Trigonal Zn3TeO6 from first principles

Zn3TeO6 was built from Ni3TeO6 (R3) by replacing Ni by Zn.

The geometry is from PBEsol (VASP, 520 eV cutoff) under symmetry constraints. Single-point runs followed with mBJ (VASP). Values from the machine-learned potential MACE-MPA-0 follow a separate relaxation.

Computing times, on virtual CPUs of a shared server
Method | k-points | One run
PBEsol (VASP) | 7×7×7 | 4.1 min on 1 CPU
mBJ (VASP) | 7×7×7 | 4 min on 2 CPUs
MACE-MPA-0 | n/a | under 1 s on 1 CPU
One run is the wall time to compute the 10-atom cell from scratch, at fixed geometry with those k-points, plus any analysis of its bands, orbitals and charges, which differs between methods.

Spin-orbit coupling is left out of the properties listed below, though the crystal holds Te. In PBEsol, the valence edge lies off the points of symmetry and was only roughly located, which at times puts the hole mass 10% or more off.

The crystal is trigonal (R3). Its primitive cell in extended XYZ format, in Å:
10
Lattice="-2.602 -1.5023 -4.5984 0 3.0046 -4.5984 2.602 -1.5023 -4.5984" pbc="T T T"
O 0.961 1.64 -7.617
O 0.939 -1.653 -7.617
O -1.901 0.013 -7.617
O -0.786 1.304 -5.253
O -0.737 -1.333 -5.253
O 1.522 0.028 -5.253
Zn 0 0 -13.753
Zn 0 0 -10.716
Zn 0 0 -6.972
Te 0 0 -4.008

Zn has 6 O at 2.00 to 2.30 Å; Te has 6 O at 1.94 to 1.97 Å.

Property | Method and value
Band gap (eV) | PBEsol gives 1.16, mBJ gives 2.94
Formation energy (eV/atom) | PBEsol gives −1.352
Volume per atom (Å³) | PBEsol gives 10.79, MACE-MPA-0 gives 11.23
Bulk modulus (GPa) | MACE-MPA-0 gives 144
Harmonic-mean electron mass (m_e) | PBEsol gives 0.219, mBJ gives 0.391
Harmonic-mean hole mass (m_e) | PBEsol gives 2.05

In PBEsol the gap is nearly direct; the valence edge is mainly O p and Zn d.

At 0 K, MACE-MPA-0 finds no imaginary vibration in a supercell of 80 atoms.